Crystal record: TaPdCu4 (F-43m)

TaPdCu4 was derived from TaPtCu4 (F-43m) by replacing Pt by Pd.

How was it computed?
Structure relaxed by r2SCAN in our DFT code. Relaxed separately: PBEsol (our DFT code).

Computing times, on virtual CPUs of a shared AMD EPYC server
Method | k-points | One run
r2SCAN (our DFT code) | 9×9×9 | 44 s on 1 CPU
PBEsol (our DFT code) | 9×9×9 | 26 s on 1 CPU
r2SCAN+SOC (VASP) | 9×9×9 | not given
TM (VASP) | 9×9×9 | not given
HSE06 (our DFT code) | 7×7×7 | 61 s on 4 CPUs
PBEsol+DMFT (w2dynamics) | 16×16×16 | not given
One run is the wall time to compute the 6-atom cell from scratch, at fixed geometry with those k-points, plus any analysis of its bands, orbitals and charges, which differs between methods. DMFT's k-points and times are for primitive cells, which can have fewer atoms, and one run covers its bands and all the iterations of its loop.

The plasma energy is the unscreened one, from the bands' slopes on the Fermi surface, which was sampled on a fine grid of its own, and not on the k-mesh. It is not the plasmon's energy, which is shifted by transitions between bands. Among metals that have been measured, Drude fits to optical data mostly come within 10% of such values for simple and noble metals. They are up to about 40% lower for transition metals and their compounds, and lower still for strongly correlated ones. Spin-orbit coupling can matter with Ta: in tests on metals with 5d elements, it lowered the plasma energy by 5% typically and 17% at most. The resistivity is only the part that phonons cause in a perfect, ordered crystal, by the Boltzmann equation with harmonic phonons and no thermal expansion. In tests, half of 74 compounds measured 1.1 to 2 times r2SCAN's value, or 1.2 to 2.1 times PBEsol's, in part from their defects. A quarter measured more, carbides often several times as much, and a few about a third less than was computed. Spin-orbit coupling is left out, and can matter with Ta: in tests with Ta, W, Re, Ir and Pt, leaving it out put the resistivity 4 to 36% low. With a mean free path under about 3 nm a real metal's resistivity begins to saturate. That is left out, and may be why PBEsol puts titanium's and vanadium's about 25% high. Vanadium's is 60% high in r2SCAN, which makes its coupling too strong.

Where are the atoms?
{"space_group": "F-43m (No. 216)", "abc_angstrom": [6.746, 6.746, 6.746], "angles": [90, 90, 90], "sites": [["Cu", "16e", 0.1248, 0.1248, 0.6248], ["Ta", "4a", 0, 0, 0], ["Pd", "4c", 0.25, 0.25, 0.25]]}

What is known of its stability?
At 0 K, r2SCAN finds no imaginary vibration in a supercell of 162 atoms.

What does the calculation predict?
Method | Formation energy (eV/atom) | Volume per atom (Å³) | Resistivity from phonons at 300 K (mean over directions), in μΩ cm | Drude plasma energy (mean over directions), in eV
r2SCAN | −0.105 | 12.79 | 41.3 | 4.02
PBEsol | −0.118 | 12.63 | 40.6 | 3.93

It has no band gap in r2SCAN. It has none in HSE06 either. Local-orbital BLYP in the program SIESTA disagrees on the volume per atom, giving 13.76 Å³. Dynamical mean-field theory (PBEsol+DMFT in w2dynamics; U = 5.1 eV and J = 0.7 eV on Pd d) describes the paramagnet at 600 K. Such results depend on U and J. The paramagnet is a Fermi liquid. It has a mass enhancement of 1.0 and no large unscreened d moment.